Relaxed structures: FeAs

Films of FeAs with (001) faces were cut to different thicknesses. Each has the bulk's composition, and bare surfaces. The in-plane lattice was held at the bulk's, and all atoms relaxed.

FeAs (Pnma), spin-polarized, not the ground state, relaxed in PBEsol:
{"group": "Pnma", "cell": {"a": 5.332, "b": 3.251, "c": 5.911}, "sites": [["As", "4c", 0.1982, 0.25, 0.4249], ["Fe", "4c", 0.0014, 0.25, 0.8004]]}

The (001) surface of FeAs (Pnma), 5.9 Å film, spin-polarized, not the ground state, relaxed in PBEsol:
8
Lattice="5.3315 0 0 0 3.2509 0 0 0 18.0227" pbc="T T F"
As 3.587 0.813 6.346
Fe 5.094 2.438 7.34
Fe 2.752 2.438 7.898
As 1.125 0.813 8.358
As 4.206 2.438 9.664
Fe 2.579 0.813 10.124
Fe 0.237 0.813 10.682
As 1.745 2.438 11.677

The (001) surface of FeAs (Pnma), 8.9 Å film, spin-polarized, not the ground state, relaxed in PBEsol (doubtful):
12
Lattice="5.3315 0 0 0 3.2509 0 0 0 20.9782" pbc="T T F"
As 3.64 0.813 6.358
Fe 5.191 2.438 7.309
Fe 2.761 2.438 7.83
As 1.146 0.813 8.468
As 4.278 2.438 9.508
Fe 2.692 0.813 10.201
Fe 0.027 0.813 10.777
As 1.613 2.438 11.47
As 3.812 0.813 12.51
Fe 0.095 2.438 13.148
Fe 2.525 2.438 13.669
As 0.975 0.813 14.621
